Relaxed structures: YScCSe

In YScCSe, every Se atom was replaced by S or Te. Each began in the structure of YScCSe, and the atoms and the lattice relaxed within its symmetry.

YScCSe (P-3m1), relaxed in AM05 (VASP):
{"group": "P-3m1", "cell": {"a": 3.598, "c": 12.682}, "sites": [["C", "1a", 0, 0, 0], ["C", "1b", 0, 0, 0.5], ["Sc", "2d", "1/3", "2/3", 0.4069], ["Se", "2d", "1/3", "2/3", 0.7355], ["Y", "2d", "1/3", "2/3", 0.106]]}

YScCSe (P-3m1), relaxed in BEEF-vdW (VASP):
{"group": "P-3m1", "cell": {"a": 3.649, "c": 12.835}, "sites": [["C", "1a", 0, 0, 0], ["C", "1b", 0, 0, 0.5], ["Sc", "2d", "1/3", "2/3", 0.4074], ["Se", "2d", "1/3", "2/3", 0.7359], ["Y", "2d", "1/3", "2/3", 0.1052]]}

YScCSe (P-3m1), relaxed in HSE06 (our DFT code):
{"group": "P-3m1", "cell": {"a": 3.63, "c": 12.755}, "sites": [["C", "1a", 0, 0, 0], ["C", "1b", 0, 0, 0.5], ["Sc", "2d", "1/3", "2/3", 0.4073], ["Se", "2d", "1/3", "2/3", 0.7357], ["Y", "2d", "1/3", "2/3", 0.1054]]}

YScCSe (P-3m1), relaxed in vdW-DF (SIESTA):
{"group": "P-3m1", "cell": {"a": 3.691, "c": 12.955}, "sites": [["C", "1a", 0, 0, 0], ["C", "1b", 0, 0, 0.5], ["Sc", "2d", "1/3", "2/3", 0.4074], ["Se", "2d", "1/3", "2/3", 0.7362], ["Y", "2d", "1/3", "2/3", 0.1049]]}

YScCS (P-3m1), relaxed in AM05 (VASP):
{"group": "P-3m1", "cell": {"a": 3.545, "c": 12.308}, "sites": [["C", "1a", 0, 0, 0], ["C", "1b", 0, 0, 0.5], ["S", "2d", "1/3", "2/3", 0.7354], ["Sc", "2d", "1/3", "2/3", 0.4029], ["Y", "2d", "1/3", "2/3", 0.1103]]}

YScCS (P-3m1), relaxed in BEEF-vdW (VASP):
{"group": "P-3m1", "cell": {"a": 3.589, "c": 12.448}, "sites": [["C", "1a", 0, 0, 0], ["C", "1b", 0, 0, 0.5], ["S", "2d", "1/3", "2/3", 0.7358], ["Sc", "2d", "1/3", "2/3", 0.4034], ["Y", "2d", "1/3", "2/3", 0.1096]]}

YScCS (P-3m1), relaxed in r2SCAN (our DFT code):
{"group": "P-3m1", "cell": {"a": 3.583, "c": 12.419}, "sites": [["C", "1a", 0, 0, 0], ["C", "1b", 0, 0, 0.5], ["S", "2d", "1/3", "2/3", 0.7354], ["Sc", "2d", "1/3", "2/3", 0.4034], ["Y", "2d", "1/3", "2/3", 0.1098]]}

YScCS (P-3m1), relaxed in HSE06 (our DFT code):
{"group": "P-3m1", "cell": {"a": 3.573, "c": 12.396}, "sites": [["C", "1a", 0, 0, 0], ["C", "1b", 0, 0, 0.5], ["S", "2d", "1/3", "2/3", 0.7356], ["Sc", "2d", "1/3", "2/3", 0.4037], ["Y", "2d", "1/3", "2/3", 0.1094]]}

YScCTe (P-3m1), relaxed in AM05 (VASP):
{"group": "P-3m1", "cell": {"a": 3.661, "c": 13.504}, "sites": [["C", "1a", 0, 0, 0], ["C", "1b", 0, 0, 0.5], ["Sc", "2d", "1/3", "2/3", 0.4145], ["Te", "2d", "1/3", "2/3", 0.7357], ["Y", "2d", "1/3", "2/3", 0.0977]]}

YScCTe (P-3m1), relaxed in BEEF-vdW (VASP):
{"group": "P-3m1", "cell": {"a": 3.725, "c": 13.613}, "sites": [["C", "1a", 0, 0, 0], ["C", "1b", 0, 0, 0.5], ["Sc", "2d", "1/3", "2/3", 0.4145], ["Te", "2d", "1/3", "2/3", 0.7359], ["Y", "2d", "1/3", "2/3", 0.0974]]}

YScCTe (P-3m1), relaxed in r2SCAN (our DFT code):
{"group": "P-3m1", "cell": {"a": 3.727, "c": 13.523}, "sites": [["C", "1a", 0, 0, 0], ["C", "1b", 0, 0, 0.5], ["Sc", "2d", "1/3", "2/3", 0.4139], ["Te", "2d", "1/3", "2/3", 0.7356], ["Y", "2d", "1/3", "2/3", 0.0981]]}

YScCTe (P-3m1), relaxed in HSE06 (our DFT code):
{"group": "P-3m1", "cell": {"a": 3.713, "c": 13.492}, "sites": [["C", "1a", 0, 0, 0], ["C", "1b", 0, 0, 0.5], ["Sc", "2d", "1/3", "2/3", 0.4139], ["Te", "2d", "1/3", "2/3", 0.7357], ["Y", "2d", "1/3", "2/3", 0.098]]}

YScCTe (P-3m1), relaxed in vdW-DF (SIESTA):
{"group": "P-3m1", "cell": {"a": 3.779, "c": 13.724}, "sites": [["C", "1a", 0, 0, 0], ["C", "1b", 0, 0, 0.5], ["Sc", "2d", "1/3", "2/3", 0.4143], ["Te", "2d", "1/3", "2/3", 0.7362], ["Y", "2d", "1/3", "2/3", 0.0973]]}

YScCTe (P-3m1), held on the lattice of YScCSe, relaxed in PBEsol (our DFT code):
{"group": "P-3m1", "cell": {"a": 3.595, "c": 12.671}, "sites": [["C", "1a", 0, 0, 0], ["C", "1b", 0, 0, 0.5], ["Sc", "2d", "1/3", "2/3", 0.4136], ["Te", "2d", "1/3", "2/3", 0.7346], ["Y", "2d", "1/3", "2/3", 0.1002]]}

YScCTe (P-3m1), held on the lattice of YScCSe, relaxed in AM05 (VASP):
{"group": "P-3m1", "cell": {"a": 3.598, "c": 12.682}, "sites": [["C", "1a", 0, 0, 0], ["C", "1b", 0, 0, 0.5], ["Sc", "2d", "1/3", "2/3", 0.4136], ["Te", "2d", "1/3", "2/3", 0.7348], ["Y", "2d", "1/3", "2/3", 0.1001]]}

YScCTe (P-3m1), held on the lattice of YScCSe, relaxed in BEEF-vdW (VASP):
{"group": "P-3m1", "cell": {"a": 3.649, "c": 12.835}, "sites": [["C", "1a", 0, 0, 0], ["C", "1b", 0, 0, 0.5], ["Sc", "2d", "1/3", "2/3", 0.4138], ["Te", "2d", "1/3", "2/3", 0.7348], ["Y", "2d", "1/3", "2/3", 0.0996]]}

YScCTe (P-3m1), held on the lattice of YScCSe, relaxed in r2SCAN (our DFT code):
{"group": "P-3m1", "cell": {"a": 3.641, "c": 12.774}, "sites": [["C", "1a", 0, 0, 0], ["C", "1b", 0, 0, 0.5], ["Sc", "2d", "1/3", "2/3", 0.4134], ["Te", "2d", "1/3", "2/3", 0.7347], ["Y", "2d", "1/3", "2/3", 0.1]]}

YScCTe (P-3m1), held on the lattice of YScCSe, relaxed in HSE06 (our DFT code):
{"group": "P-3m1", "cell": {"a": 3.63, "c": 12.755}, "sites": [["C", "1a", 0, 0, 0], ["C", "1b", 0, 0, 0.5], ["Sc", "2d", "1/3", "2/3", 0.4134], ["Te", "2d", "1/3", "2/3", 0.735], ["Y", "2d", "1/3", "2/3", 0.0998]]}
